CoPdNi2 (Pmm2)

The starting structure is that of Ni (P6_3/mmc), with 1/4 of the Ni replaced by Co and 1/4 of the Ni replaced by Pd in one ordered arrangement.

We optimised the atoms and lattice with plane-wave PBEsol in VASP, keeping the symmetry. For comparison we relaxed it with the machine-learned potential PET-OMat-S.

Computing times, on virtual CPUs of a shared server
Method | k-points | One run
PBEsol (VASP) | 16×10×9 | 3.1 min on 2 CPUs
TPSS (VASP) | 16×10×9 | 4 min on 4 CPUs
PET-OMat-S | n/a | under 1 s on 1 CPU
One run is the wall time to compute the 4-atom cell from scratch, at fixed geometry with those k-points, plus any analysis of its bands, orbitals and charges, which differs between methods.

The density of states is a broadened average over interpolated bands, and can be 20% or more from the value at the Fermi level itself. The Fermi velocity is from interpolated bands, which at times puts it 10 to 20% too low. Bulk CoPdNi2 was computed with parallel spins. At its relaxed geometry under PBEsol, the lower of two antiparallel starts ends about 40 meV per magnetic atom higher, and no other order was tried.

The crystal is orthorhombic (Pmm2). Its primitive cell in POSCAR format:
CoPdNi2
1.0
0 -2.561 0
0 0 4.0932
-4.429 0 0
Co Ni Pd
1 2 1
Direct
0.5 0 0.1635
0.5 0.5 0.8493
0 0.5 0.3246
0 0 0.6626

At 0 K, PBEsol finds no imaginary vibration at the zone centre. In PBEsol it is unstable against its elements.

Property | PBEsol | PET-OMat-S
Formation energy (eV/atom) | 0.080 | 0.067
Spin moment per atom (μB) | 0.86 | n/a
Volume per atom (Å³) | 11.61 | 12.10
Bulk modulus (GPa) | n/a | 178
Density of states at E_F (states/eV per atom) | 1.42 | n/a
Highest phonon at Γ (cm⁻¹) | 279 | 262
Mean Fermi velocity (10⁵ m/s) | 2.1 | n/a

It has no band gap in PBEsol, and the states at the Fermi level are mainly Ni d and Co d.